Relaxed structures: Ga3AlN4

In Ga3AlN4, a fraction x of the N atoms was replaced by P. Every composition used one cell of 8 atoms with 4 of these sites, and the atoms and the lattice relaxed.

Ga3AlPN3 (Pm), relaxed in r2SCAN:
{"group": "Pm", "cell": {"a": 4.649, "b": 3.325, "c": 6.751, "beta": 90.52}, "sites": [["Al", "1b", 0.4713, 0.5, 0.5339], ["Ga", "1a", 0.0713, 0, 0.2495], ["Ga", "1a", 0.9791, 0, 0.7477], ["Ga", "1b", 0.4817, 0.5, 0.9703], ["N", "1a", 0.2476, 0, 0.9791], ["N", "1a", 0.2605, 0, 0.5225], ["N", "1b", 0.7408, 0.5, 0.7435], ["P", "1b", 0.7478, 0.5, 0.2534]]}

Ga3AlPN3 (Pm), relaxed in PBEsol:
{"group": "Pm", "cell": {"a": 4.649, "b": 3.318, "c": 6.752, "beta": 90.54}, "sites": [["Al", "1b", 0.4706, 0.5, 0.5342], ["Ga", "1a", 0.0737, 0, 0.2494], ["Ga", "1a", 0.9787, 0, 0.7477], ["Ga", "1b", 0.4817, 0.5, 0.9699], ["N", "1a", 0.2475, 0, 0.9788], ["N", "1a", 0.2593, 0, 0.5228], ["N", "1b", 0.7414, 0.5, 0.7437], ["P", "1b", 0.7471, 0.5, 0.2535]]}

Ga3AlP2N2 (Pmm2), relaxed in PBEsol:
{"group": "Pmm2", "cell": {"a": 3.524, "b": 7.011, "c": 4.932}, "sites": [["Al", "1d", 0.5, 0.5, 0.4446], ["Ga", "1c", 0.5, 0, 0.458], ["Ga", "2g", 0, 0.2521, 0.0439], ["N", "2h", 0.5, 0.2541, 0.2559], ["P", "1a", 0, 0, 0.7527], ["P", "1b", 0, 0.5, 0.7451]]}

Ga3AlP3N (Pmm2), relaxed in r2SCAN:
{"group": "Pmm2", "cell": {"a": 3.655, "b": 7.428, "c": 5.152}, "sites": [["Al", "1d", 0.5, 0.5, 0.5701], ["Ga", "1c", 0.5, 0, 0.4732], ["Ga", "2g", 0, 0.2809, 0.9776], ["N", "1b", 0, 0.5, 0.746], ["P", "1a", 0, 0, 0.7483], ["P", "2h", 0.5, 0.2707, 0.2536]]}

Ga3AlP3N (Pmm2), relaxed in PBEsol:
{"group": "Pmm2", "cell": {"a": 3.65, "b": 7.414, "c": 5.138}, "sites": [["Al", "1d", 0.5, 0.5, 0.5728], ["Ga", "1c", 0.5, 0, 0.4718], ["Ga", "2g", 0, 0.281, 0.9769], ["N", "1b", 0, 0.5, 0.7456], ["P", "1a", 0, 0, 0.7485], ["P", "2h", 0.5, 0.2715, 0.2537]]}
